Crystal record: BaSrScTaO6 (F-43m)

BaSrScTaO6 was derived from Ba2BiTaO6 (Amm2; itself made from PbZrO3 by substitution) by relaxing it anew from a structure of space group R-3, then replacing Bi by Sc, then replacing 50% of the Ba by Sr in an ordered pattern.

We optimised the atoms and lattice with plane-wave PBEsol in VASP, keeping the symmetry. We then ran the hybrid HSE06 (VASP) on the result. For comparison we relaxed it with the machine-learned potential SevenNet-l3i5.

Computing times, on virtual CPUs of a shared server
Method | k-points | One run
PBEsol (VASP) | 6×6×6 | 73 s on 1 CPU
r2SCAN (VASP) | 6×6×6 | 2 min on 2 CPUs
HSE06 (VASP) | 3×3×3 | 7.1 min on 2 CPUs
SevenNet-l3i5 | n/a | under 1 s on 1 CPU
One run is the wall time to compute the 10-atom cell from scratch, at fixed geometry with those k-points, plus any analysis of its bands, orbitals and charges, which differs between methods.

A static permittivity above about 25 can be sensitive to the pseudopotentials for Ba and Ta. Programs then differ by 10 to 40%, and two that agree can share an error.

The crystal is cubic (F-43m). Its primitive cell in extended XYZ format, in Å:
10
Lattice="2.8819 1.6639 4.7062 -2.8819 1.6639 4.7062 0 -3.3278 4.7062" pbc="T T T"
O 1.406 0.812 5.911
O 0 -1.623 5.911
O -1.406 0.812 5.911
O -1.406 -0.812 8.207
O 1.406 -0.812 8.207
O 0 1.623 8.207
Sr 0 0 10.589
Ba 0 0 3.53
Ta 0 0 7.059
Sc 0 0 0

Sc has 6 O at 2.09 Å; Ta has 6 O at 1.99 Å.

Band gap (eV): PBEsol gives 3.07, HSE06 gives 4.68
Formation energy (eV/atom): PBEsol gives −3.290, SevenNet-l3i5 gives −3.184
Volume per atom (Å³): PBEsol gives 13.54, SevenNet-l3i5 gives 14.02
Mean static permittivity: PBEsol gives 81.6
Bulk modulus (GPa): PBEsol gives 164, SevenNet-l3i5 gives 149
Harmonic-mean electron mass (m_e): PBEsol gives 0.538

In PBEsol the gap is direct; the valence edge is mainly O p; the conduction edge is mainly Ta d and Sc d.

At 0 K, PBEsol finds it unstable, with imaginary vibration at the zone centre (down to 100i cm⁻¹).